Triclinic TiGeSn2S4Se4 from first principles

This crystal was derived from ZrSnS2Se2 (Cm; itself made from SnS2 by substitution) by replacing Zr by Ge, then replacing 50% of the Ge by Ti in an ordered pattern.

Method
We optimised the atoms and lattice with plane-wave r2SCAN+D3(BJ) in our DFT code. We then ran the hybrid HSE06+D3(BJ) (VASP) on the result.

Computing times, on virtual CPUs of a shared AMD EPYC server
Method | k-points | One run
r2SCAN+D3(BJ) (our DFT code) | 5×5×5 | 4.2 min on 1 CPU
TASK (VASP) | 5×5×5 | not given
HISS (our DFT code) | 3×3×3 | 86 s on 2 CPUs
HSE06+D3(BJ) (VASP) | 3×3×3 | not given
One run is the wall time to compute the 12-atom cell from scratch, at fixed geometry with those k-points, plus any analysis of its bands, orbitals and charges, which differs between methods.

The formation energy's elemental references include the S8 molecule.

Structure
Triclinic, P1 (No. 1), with a = 7.015 Å, b = 7.131 Å, c = 7.327 Å, α = 103.3°, β = 105.5°, γ = 118.4°
S (0.438, 0.179, 0.142), (0.920, 0.704, 0.667), (0.537, 0.767, 0.337), (0.035, 0.266, 0.828)
Se (0.542, 0.811, 0.848), (0.053, 0.293, 0.315), (0.475, 0.227, 0.659), (0.968, 0.710, 0.163)
Ti (0.040, 0.009, 0.997)
Ge (0.501, 0.550, 0.545)
Sn (0.493, 0.489, 0.003), (0.999, 0.996, 0.496)

Properties
Property | r2SCAN+D3(BJ) | HSE06+D3(BJ)
Band gap (eV) | 0.44 | 0.91
Formation energy (eV/atom) | −0.632 | n/a
Volume per atom (Å³) | 23.47 | n/a

In r2SCAN+D3(BJ) the valence edge is mainly Se p and S p; the conduction edge is mainly Sn s, Ti d and Se p. Local-orbital LDA in the program CP2K disagrees on the band gap, giving 0.00 eV. rVV10 in our DFT code disagrees on the band gap, giving 0.00 eV. r2SCAN+SOC in our DFT code has no result, as its electronic state failed the program's own checks.

Stability
At 0 K, r2SCAN+D3(BJ) finds no imaginary vibration at the zone centre. Its r2SCAN+D3(BJ) energy of mixing from GeSnS2Se2 and TiSnS2Se2 in the Cm structure is +6 meV/atom.